Relaxed structures: CaC4O4

In CaC4O4, every C atom was replaced by Si or Ge. Each began in the structure of CaC4O4, and the atoms and the lattice relaxed within its symmetry.

CaC4O4 (I41/amd), relaxed in BEEF-vdW (VASP):
{"group": "I4_1/amd", "origin": 2, "cell": {"a": 7.002, "c": 10.37}, "sites": [["C", "8e", 0, 0.25, 0.0726], ["C", "8e", 0, 0.25, 0.8165], ["Ca", "4b", 0, 0.25, 0.375], ["O", "16h", 0, 0.0909, 0.6188]]}

CaSi4O4 (I41/amd), unstable to distortion according to a learned potential, relaxed in PBEsol (GPAW):
{"group": "I4_1/amd", "origin": 2, "cell": {"a": 7.208, "c": 14.493}, "sites": [["Ca", "4b", 0, 0.25, 0.375], ["O", "16h", 0, 0.0542, 0.5989], ["Si", "8e", 0, 0.25, 0.1054], ["Si", "8e", 0, 0.25, 0.8039]]}

CaSi4O4 (I41/amd), unstable to distortion according to a learned potential, relaxed in r2SCAN (VASP):
{"group": "I4_1/amd", "origin": 2, "cell": {"a": 7.255, "c": 14.431}, "sites": [["Ca", "4b", 0, 0.25, 0.375], ["O", "16h", 0, 0.0571, 0.6007], ["Si", "8e", 0, 0.25, 0.1045], ["Si", "8e", 0, 0.25, 0.8045]]}

CaSi4O4 (I41/amd), unstable to distortion according to a learned potential, relaxed in BEEF-vdW (VASP):
{"group": "I4_1/amd", "origin": 2, "cell": {"a": 7.344, "c": 14.621}, "sites": [["Ca", "4b", 0, 0.25, 0.375], ["O", "16h", 0, 0.0578, 0.6031], ["Si", "8e", 0, 0.25, 0.1027], ["Si", "8e", 0, 0.25, 0.8051]]}

CaGe4O4 (I41/amd), unstable to distortion according to a learned potential, relaxed in PBEsol (GPAW) (doubtful: two programs disagree under PBEsol):
{"group": "I4_1/amd", "origin": 2, "cell": {"a": 7.174, "c": 15.661}, "sites": [["Ca", "4b", 0, 0.25, 0.375], ["Ge", "8e", 0, 0.25, 0.1126], ["Ge", "8e", 0, 0.25, 0.8023], ["O", "16h", 0, 0.0445, 0.5834]]}

CaGe4O4 (I41/amd), unstable to distortion according to a learned potential, relaxed in r2SCAN (VASP) (doubtful: two programs disagree under PBEsol):
{"group": "I4_1/amd", "origin": 2, "cell": {"a": 7.363, "c": 15.138}, "sites": [["Ca", "4b", 0, 0.25, 0.375], ["Ge", "8e", 0, 0.25, 0.1071], ["Ge", "8e", 0, 0.25, 0.8043], ["O", "16h", 0, 0.0481, 0.5933]]}

CaGe4O4 (I41/amd), unstable to distortion according to a learned potential, relaxed in BEEF-vdW (VASP) (doubtful: it relaxed to a cell whose proportions differ from the given one's by over 8%):
{"group": "I4_1/amd", "origin": 2, "cell": {"a": 7.289, "c": 16.461}, "sites": [["Ca", "4b", 0, 0.25, 0.375], ["Ge", "8e", 0, 0.25, 0.1122], ["Ge", "8e", 0, 0.25, 0.8026], ["O", "16h", 0, 0.0477, 0.5866]]}
